Relaxed structures: Ir2InO6

One point defect at a time was put into Ir2InO6: O vacancy; N interstitial. The perfect cell has 27 atoms. Its lattice was held, and the atoms relaxed.

A neutral O vacancy in Ir2InO6 (P-31m), 27-atom cell, spin-polarized, relaxed in r2SCAN:
26
Lattice="5.1542 0 4.5576 -2.5771 4.4637 4.5576 -2.5771 -4.4637 4.5576" pbc="T T T"
O 0.834 -1.497 3.268
O -1.707 0 3.288
O 0.834 1.497 3.268
O 3.274 0 3.368
O -1.704 -2.942 3.485
O -1.704 2.942 3.485
In -0.02 0 4.689
O 1.931 0 5.814
O -1.019 -1.582 5.86
O -1.019 1.582 5.86
Ir -0.035 -3.125 6.799
Ir -2.742 -1.553 6.817
Ir 2.69 -1.551 6.824
Ir -2.742 1.553 6.817
Ir 2.69 1.551 6.824
Ir -0.035 3.125 6.799
O 0.97 -1.551 7.749
O 0.97 1.551 7.749
O -1.992 0 7.865
In -0.028 0 8.978
In -4.531 0 9.594
O 1.714 -2.942 10.162
O 1.714 2.942 10.162
O -0.923 -1.517 10.332
O 1.681 0 10.346
O -0.923 1.517 10.332

A neutral O vacancy in Ir2InO6 (P-31m), 27-atom cell, spin-polarized, relaxed in PBEsol (doubtful):
26
Lattice="5.1029 0 4.6185 -2.5514 4.4192 4.6185 -2.5514 -4.4192 4.6185" pbc="T T T"
O 0.849 -1.511 3.314
O 0.849 1.511 3.314
O -1.712 0 3.359
O 3.198 0 3.422
O -1.691 -2.904 3.537
O -1.691 2.904 3.537
In -0.023 0 4.728
O 1.921 0 5.889
O -1.008 -1.578 5.955
O -1.008 1.578 5.955
Ir -0.021 -3.099 6.888
Ir -2.725 -1.539 6.91
Ir 2.667 -1.535 6.91
Ir -2.725 1.539 6.91
Ir 2.667 1.535 6.91
Ir -0.021 3.099 6.888
O 0.962 -1.537 7.84
O 0.962 1.537 7.84
O -1.983 0 7.964
In -0.025 0 9.082
In -4.433 0 9.746
O 1.693 -2.903 10.292
O 1.693 2.903 10.292
O -0.927 -1.528 10.461
O 1.653 0 10.492
O -0.927 1.528 10.461

A neutral N interstitial in Ir2InO6 (P-31m), 27-atom cell, spin-polarized, relaxed in r2SCAN:
28
Lattice="5.1542 0 4.5576 -2.5771 4.4637 4.5576 -2.5771 -4.4637 4.5576" pbc="T T T"
O -1.643 -2.923 3.312
O 3.326 -0.054 3.312
O -1.722 -0.022 3.27
O 0.853 1.464 3.27
O -1.676 2.872 3.452
O 0.92 -1.625 4.283
In -0.086 0.117 4.709
O -0.972 1.652 5.626
O -1.031 -1.596 5.834
O 1.871 0.079 5.834
Ir -2.626 1.435 6.7
Ir 0.044 2.976 6.7
Ir -0.025 -3.026 6.83
Ir -2.716 -1.6 6.784
Ir 2.607 -1.507 6.83
Ir 2.717 1.537 6.784
N -1.548 2.649 7.623
O 0.904 -1.597 7.83
O -1.875 -0.086 7.768
O 0.985 1.565 7.768
In -0.013 -0.008 8.987
O 1.68 -2.941 10.116
O -3.299 0.023 10.214
O 1.602 2.853 10.214
O -0.79 -1.555 10.255
O 1.714 -0.109 10.255
O -0.871 1.478 10.449
In -0.003 -0.026 13.61

A neutral N interstitial in Ir2InO6 (P-31m), 27-atom cell, spin-polarized, relaxed in PBEsol (doubtful):
28
Lattice="5.1029 0 4.6185 -2.5514 4.4192 4.6185 -2.5514 -4.4192 4.6185" pbc="T T T"
O -1.691 -0.015 3.295
O 0.832 1.441 3.295
O -1.626 -2.886 3.462
O 3.285 -0.05 3.462
O -1.65 2.827 3.494
O 0.929 -1.64 4.369
In -0.097 0.138 4.804
O -0.993 1.689 5.74
O -0.982 -1.612 5.959
O 1.861 0.029 5.959
Ir -2.661 1.493 6.805
Ir 0.011 3.036 6.805
Ir -0.01 -3.076 6.908
Ir -2.68 -1.568 6.878
Ir 2.642 -1.544 6.908
Ir 2.671 1.521 6.878
N -1.581 2.707 7.746
O -1.857 -0.02 7.816
O 0.919 1.583 7.816
O 0.934 -1.648 7.887
In 0.002 -0.035 9.087
O -3.24 0.03 10.231
O 1.567 2.805 10.231
O 1.656 -2.899 10.266
O -0.81 -1.556 10.386
O 1.726 -0.092 10.386
O -0.81 1.372 10.61
In -0.005 -0.022 13.795
